Relaxed structures: BaSrRu2O6

Biaxial strain was applied to BaSrRu2O6 in the (001) plane. Positive strain is tensile. Indices refer to the conventional cell of the ordered crystal (Imm2). The atoms and the rest of the lattice relaxed, so that the only stress is the imposed one.

BaSrRu2O6 (Imm2), spin-polarized, relaxed in LDA:
{"group": "Imm2", "cell": {"a": 5.508, "b": 7.783, "c": 5.548}, "sites": [["Ba", "2b", 0, 0.5, 0.0003], ["O", "2a", 0, 0, 0.5558], ["O", "2b", 0, 0.5, 0.4668], ["O", "8e", 0.2432, 0.2262, 0.2431], ["Ru", "4d", 0, 0.25, 0.5001], ["Sr", "2a", 0, 0, 0.0047]]}

BaSrRu2O6 (Imm2), -2% biaxial strain in the (001) plane, spin-polarized, relaxed in LDA:
{"group": "Imm2", "cell": {"a": 5.398, "b": 7.627, "c": 5.649}, "sites": [["Ba", "2b", 0, 0.5, 0.0026], ["O", "2a", 0, 0, 0.5618], ["O", "2b", 0, 0.5, 0.461], ["O", "8e", 0.2435, 0.2231, 0.2434], ["Ru", "4d", 0, 0.2503, 0.4995], ["Sr", "2a", 0, 0, 0.0019]]}

BaSrRu2O6 (Imm2), -1% biaxial strain in the (001) plane, spin-polarized, relaxed in LDA:
{"group": "Imm2", "cell": {"a": 5.453, "b": 7.705, "c": 5.597}, "sites": [["Ba", "2b", 0, 0.5, 0.0014], ["O", "2a", 0, 0, 0.559], ["O", "2b", 0, 0.5, 0.4638], ["O", "8e", 0.2433, 0.2247, 0.2433], ["Ru", "4d", 0, 0.2502, 0.4998], ["Sr", "2a", 0, 0, 0.0033]]}

BaSrRu2O6 (Imm2), +1% biaxial strain in the (001) plane, spin-polarized, relaxed in LDA:
{"group": "Imm2", "cell": {"a": 5.563, "b": 7.86, "c": 5.499}, "sites": [["Ba", "2b", 0, 0.5, 0.0007], ["O", "2a", 0, 0, 0.4467], ["O", "2b", 0, 0.5, 0.5306], ["O", "8e", 0.243, 0.2273, 0.7572], ["Ru", "4d", 0, 0.2499, 0.4998], ["Sr", "2a", 0, 0, 0.9936]]}

BaSrRu2O6 (Imm2), +2% biaxial strain in the (001) plane, spin-polarized, relaxed in LDA:
{"group": "Imm2", "cell": {"a": 5.618, "b": 7.938, "c": 5.45}, "sites": [["Ba", "2b", 0, 0.5, 0.0016], ["O", "2a", 0, 0, 0.449], ["O", "2b", 0, 0.5, 0.5279], ["O", "8e", 0.2427, 0.2281, 0.7576], ["Ru", "4d", 0, 0.2499, 0.4996], ["Sr", "2a", 0, 0, 0.9918]]}

BaSrRu2O6 (Imm2), +2% biaxial strain in the (001) plane, other dimensions held, spin-polarized, relaxed in LDA:
{"group": "Imm2", "cell": {"a": 5.618, "b": 7.938, "c": 5.548}, "sites": [["Ba", "2b", 0, 0.5, 0.0008], ["O", "2a", 0, 0, 0.4474], ["O", "2b", 0, 0.5, 0.5306], ["O", "8e", 0.243, 0.2271, 0.7573], ["Ru", "4d", 0, 0.25, 0.4996], ["Sr", "2a", 0, 0, 0.993]]}
